Relaxed structures: Ta4As3P

In Ta4As3P, one As atom in 12 (site 2 of 2) was replaced by Si, Ge or Sb. All runs used one cell of 32 atoms, in which the atoms and the lattice relaxed.

Si substituting for As (site 2 of 2) in Ta4As3P (C2), 1 in 12, relaxed in r2SCAN:
32
Lattice="-5.1279 1.6998 -5.8118 5.1281 -1.6996 -5.8119 -6.8411 -6.8103 0.0002" pbc="T T T"
As -3.433 -3.413 -10.662
As -0.021 0.006 -10.662
Ta -5.133 -6.812 -8.698
Ta -5.128 -3.404 -8.691
Ta -1.711 -3.406 -8.695
Ta -1.709 0.002 -8.687
P -3.427 -5.107 -7.761
P 0.001 -1.704 -7.761
As -6.834 -5.107 -7.741
As -3.42 -1.702 -7.74
Ta -3.436 -6.755 -5.833
Ta -3.437 -3.458 -5.832
Ta -6.824 -3.381 -5.832
Ta 0.007 -3.368 -5.839
Ta -6.839 -0.042 -5.842
Ta -3.422 0.042 -5.839
Ta 0.01 -0.026 -5.832
As -8.535 -5.108 -4.851
As -1.692 -5.105 -4.853
As -1.727 -1.704 -4.853
Si -5.149 -5.11 -4.844
As -5.113 -1.707 -4.845
As 1.725 -1.694 -4.845
Ta -6.829 -5.108 -2.893
Ta -3.432 -5.112 -2.899
Ta -3.418 -1.704 -2.877
Ta -0.002 -1.701 -2.884
P -5.133 -6.806 -1.966
P -1.709 -3.407 -1.953
As -5.128 -3.409 -1.946
As -1.71 0.003 -1.933
Ta -5.132 -5.148 -0.036

Si substituting for As (site 2 of 2) in Ta4As3P (C2), 1 in 12, relaxed in PBE:
32
Lattice="-5.157 1.7105 -5.8166 5.157 -1.7103 -5.8165 -6.8792 -6.8513 0.0001" pbc="T T T"
As -3.454 -3.435 -10.673
As -0.025 0.007 -10.673
Ta -5.162 -6.853 -8.702
Ta -5.157 -3.424 -8.693
Ta -1.721 -3.426 -8.698
Ta -1.718 0.002 -8.688
P -3.447 -5.138 -7.772
P 0.001 -1.714 -7.77
As -6.872 -5.138 -7.747
As -3.44 -1.713 -7.746
Ta -3.456 -6.792 -5.839
Ta -3.458 -3.483 -5.837
Ta -6.861 -3.397 -5.838
Ta 0.008 -3.385 -5.845
Ta -6.878 -0.046 -5.848
Ta -3.442 0.047 -5.846
Ta 0.01 -0.03 -5.837
As -8.579 -5.138 -4.857
As -1.699 -5.136 -4.859
As -1.739 -1.715 -4.86
Si -5.18 -5.141 -4.849
As -5.139 -1.717 -4.849
As 1.738 -1.705 -4.849
Ta -6.868 -5.138 -2.89
Ta -3.451 -5.143 -2.898
Ta -3.436 -1.714 -2.874
Ta -0.003 -1.712 -2.883
P -5.161 -6.846 -1.972
P -1.719 -3.428 -1.958
As -5.157 -3.43 -1.948
As -1.719 0.004 -1.934
Ta -5.161 -5.183 -0.037

Si substituting for As (site 2 of 2) in Ta4As3P (C2), 1 in 12, relaxed in r2SCAN+D3(BJ)-ATM:
32
Lattice="-5.1156 1.6959 -5.7883 5.116 -1.6957 -5.7886 -6.8246 -6.7941 0.0004" pbc="T T T"
As -3.424 -3.405 -10.62
As -0.021 0.006 -10.62
Ta -5.12 -6.795 -8.663
Ta -5.116 -3.396 -8.656
Ta -1.707 -3.398 -8.66
Ta -1.705 0.002 -8.652
As -6.817 -5.095 -7.71
P -3.419 -5.094 -7.731
As -3.412 -1.698 -7.709
P 0.001 -1.7 -7.731
Ta -3.428 -6.74 -5.809
Ta -6.808 -3.373 -5.808
Ta -3.429 -3.449 -5.808
Ta 0.007 -3.36 -5.815
Ta -6.823 -0.041 -5.818
Ta -3.414 0.042 -5.815
Ta 0.01 -0.026 -5.808
As -8.514 -5.095 -4.832
Si -5.136 -5.098 -4.825
As -1.689 -5.093 -4.833
As -5.101 -1.703 -4.826
As -1.723 -1.7 -4.834
As 1.722 -1.69 -4.826
Ta -6.812 -5.095 -2.88
Ta -3.424 -5.1 -2.887
Ta -3.409 -1.7 -2.865
Ta -0.002 -1.697 -2.872
P -5.12 -6.789 -1.958
As -5.116 -3.401 -1.938
P -1.704 -3.399 -1.946
As -1.706 0.003 -1.926
Ta -5.119 -5.135 -0.035

Ge substituting for As (site 2 of 2) in Ta4As3P (C2), 1 in 12, relaxed in r2SCAN:
32
Lattice="-5.1326 1.7019 -5.8165 5.1326 -1.7016 -5.8164 -6.8471 -6.818 0.0002" pbc="T T T"
As -3.441 -3.41 -10.669
As -0.016 0 -10.669
Ta -5.136 -6.819 -8.704
Ta -5.134 -3.408 -8.696
Ta -1.712 -3.411 -8.704
Ta -1.711 0.004 -8.697
P -3.431 -5.111 -7.764
As -3.421 -1.702 -7.753
P -0.002 -1.708 -7.773
As -6.839 -5.115 -7.742
Ta -3.42 -6.778 -5.844
Ta -6.848 -3.368 -5.844
Ta -3.423 -3.447 -5.845
Ta 0.003 -3.37 -5.845
Ta -6.846 -0.042 -5.846
Ta -3.422 0.04 -5.845
Ta -0.006 -0.042 -5.845
As -8.541 -5.113 -4.853
As -1.696 -5.111 -4.854
As -5.117 -1.711 -4.855
As -1.729 -1.707 -4.853
As 1.727 -1.693 -4.854
Ge -5.155 -5.116 -4.85
Ta -6.851 -5.113 -2.877
Ta -3.419 -5.115 -2.884
Ta -3.425 -1.707 -2.88
Ta 0.001 -1.702 -2.887
P -5.137 -6.813 -1.965
P -1.709 -3.406 -1.956
As -5.134 -3.414 -1.944
As -1.715 -0.003 -1.936
Ta -5.136 -5.154 -0.034

Ge substituting for As (site 2 of 2) in Ta4As3P (C2), 1 in 12, relaxed in PBE:
32
Lattice="-5.1635 1.7121 -5.8233 5.1635 -1.7115 -5.823 -6.8878 -6.8566 0.0004" pbc="T T T"
As -3.465 -3.429 -10.683
As -0.019 0 -10.683
Ta -5.167 -6.858 -8.711
Ta -5.165 -3.426 -8.701
Ta -1.723 -3.43 -8.711
Ta -1.721 0.005 -8.702
As -6.878 -5.144 -7.751
P -3.452 -5.14 -7.776
As -3.441 -1.711 -7.762
P -0.002 -1.717 -7.786
Ta -3.439 -6.814 -5.852
Ta -10.331 -3.474 -5.857
Ta -3.442 -3.469 -5.852
Ta -6.89 -3.382 -5.853
Ta 0.004 -3.385 -5.853
Ta -6.887 -0.045 -5.853
Ta -3.442 0.044 -5.853
Ta -0.008 -0.047 -5.853
As -8.589 -5.142 -4.86
Ge -5.188 -5.144 -4.857
As -1.703 -5.139 -4.86
As -5.145 -1.722 -4.862
As -1.742 -1.716 -4.86
As 1.74 -1.702 -4.861
Ta -6.894 -5.142 -2.874
Ta -3.437 -5.144 -2.882
Ta -3.445 -1.717 -2.878
Ta 0.001 -1.712 -2.887
P -5.167 -6.85 -1.971
P -1.719 -3.425 -1.961
As -5.165 -3.434 -1.947
As -1.725 -0.003 -1.938

Ge substituting for As (site 2 of 2) in Ta4As3P (C2), 1 in 12, relaxed in r2SCAN+D3(BJ)-ATM:
32
Lattice="-5.1208 1.6976 -5.7945 5.121 -1.697 -5.7946 -6.8312 -6.7995 0.0004" pbc="T T T"
As -3.433 -3.401 -10.629
As -0.016 0 -10.63
Ta -5.124 -6.801 -8.671
Ta -5.122 -3.398 -8.663
Ta -1.708 -3.401 -8.671
Ta -1.707 0.004 -8.664
As -6.822 -5.101 -7.713
P -3.423 -5.097 -7.735
As -3.413 -1.697 -7.724
P -0.002 -1.703 -7.744
Ta -3.412 -6.76 -5.821
Ta -6.832 -3.359 -5.822
Ta -3.415 -3.437 -5.822
Ta 0.004 -3.361 -5.822
Ta -6.83 -0.041 -5.823
Ta -3.414 0.04 -5.823
Ta -0.006 -0.042 -5.822
As -8.521 -5.099 -4.835
Ge -5.143 -5.102 -4.832
As -1.692 -5.097 -4.835
As -5.106 -1.707 -4.836
As -1.725 -1.702 -4.835
As 1.723 -1.689 -4.836
Ta -6.835 -5.099 -2.866
Ta -3.411 -5.101 -2.872
Ta -3.417 -1.703 -2.869
Ta 0.001 -1.697 -2.876
P -5.124 -6.794 -1.957
As -5.123 -3.405 -1.937
P -1.704 -3.397 -1.949
As -1.711 -0.003 -1.929
Ta -5.125 -5.139 -0.032

Sb substituting for As (site 2 of 2) in Ta4As3P (C2), 1 in 12, relaxed in r2SCAN:
32
Lattice="-5.1595 1.7091 -5.8385 5.1602 -1.7096 -5.8392 -6.8802 -6.8386 0.0001" pbc="T T T"
As -3.473 -3.395 -10.703
As 0.002 -0.026 -10.704
Ta -1.718 -3.425 -8.75
Ta -5.156 -6.844 -8.736
Ta -5.162 -3.413 -8.725
Ta -1.719 0.009 -8.742
As -6.868 -5.141 -7.771
P -3.448 -5.118 -7.792
As -3.431 -1.698 -7.807
P -0.008 -1.723 -7.826
Ta -3.367 -6.848 -5.895
Ta -10.32 -3.46 -5.855
Ta -3.378 -3.412 -5.898
Ta -0.005 -3.371 -5.864
Ta -6.944 -3.328 -5.898
Ta -0.061 -0.092 -5.901
Ta -6.881 -0.038 -5.86
Ta -3.429 0.027 -5.864
As -8.583 -5.131 -4.863
Sb -5.183 -5.132 -4.872
As -1.703 -5.127 -4.861
As -5.145 -1.722 -4.894
As -1.737 -1.713 -4.853
As 1.739 -1.696 -4.893
Ta -3.457 -1.721 -2.898
Ta 0.014 -1.7 -2.907
Ta -6.935 -5.128 -2.82
Ta -3.389 -5.119 -2.834
P -1.704 -3.391 -1.971
As -1.74 -0.032 -1.953
P -5.156 -6.838 -1.948
As -5.166 -3.422 -1.929

Sb substituting for As (site 2 of 2) in Ta4As3P (C2), 1 in 12, relaxed in PBE:
32
Lattice="-5.1883 1.7182 -5.8502 5.1891 -1.7185 -5.851 -6.9188 -6.8751 0.0003" pbc="T T T"
As -3.497 -3.412 -10.725
As 0.001 -0.028 -10.726
Ta -5.184 -6.881 -8.751
Ta -1.727 -3.443 -8.767
Ta -1.729 0.01 -8.756
Ta -5.192 -3.431 -8.737
As -6.906 -5.168 -7.786
P -3.467 -5.145 -7.81
As -3.449 -1.707 -7.824
P -0.009 -1.732 -7.846
Ta -3.385 -6.882 -5.906
Ta -10.378 -3.482 -5.866
Ta -3.396 -3.434 -5.91
Ta -0.007 -3.384 -5.877
Ta -6.984 -3.34 -5.91
Ta -0.063 -0.097 -5.914
Ta -6.919 -0.042 -5.871
Ta -3.447 0.03 -5.876
As -8.627 -5.158 -4.874
Sb -5.216 -5.159 -4.883
As -1.71 -5.154 -4.871
As -5.171 -1.732 -4.907
As -1.749 -1.723 -4.861
As 1.751 -1.704 -4.905
Ta -3.478 -1.731 -2.9
Ta 0.016 -1.708 -2.91
Ta -6.975 -5.156 -2.821
Ta -3.407 -5.146 -2.838
P -5.184 -6.873 -1.955
P -1.714 -3.407 -1.978
As -1.751 -0.033 -1.957
As -5.196 -3.441 -1.933

Sb substituting for As (site 2 of 2) in Ta4As3P (C2), 1 in 12, relaxed in r2SCAN+D3(BJ)-ATM:
32
Lattice="-5.1467 1.7046 -5.8166 5.1474 -1.7051 -5.8173 -6.8632 -6.8207 0.0001" pbc="T T T"
As -3.465 -3.386 -10.663
As 0.002 -0.026 -10.664
Ta -5.144 -6.827 -8.703
Ta -5.149 -3.404 -8.691
Ta -1.714 -3.416 -8.717
Ta -1.715 0.009 -8.709
P -3.44 -5.105 -7.763
As -3.422 -1.693 -7.778
P -0.008 -1.719 -7.797
As -6.851 -5.127 -7.742
Ta -3.359 -6.83 -5.872
Ta -3.37 -3.403 -5.875
Ta -6.927 -3.32 -5.875
Ta -0.061 -0.091 -5.878
Ta -10.294 -3.45 -5.832
Ta -0.005 -3.363 -5.842
Ta -6.864 -0.038 -5.837
Ta -3.421 0.027 -5.841
Sb -5.171 -5.119 -4.854
As -5.132 -1.717 -4.876
As 1.734 -1.692 -4.875
As -8.561 -5.118 -4.845
As -1.698 -5.113 -4.843
As -1.733 -1.709 -4.835
Ta -3.449 -1.717 -2.887
Ta 0.014 -1.695 -2.896
Ta -6.918 -5.115 -2.809
Ta -3.381 -5.106 -2.824
P -1.7 -3.382 -1.964
P -5.143 -6.819 -1.942
As -5.154 -3.413 -1.923
As -1.736 -0.032 -1.946
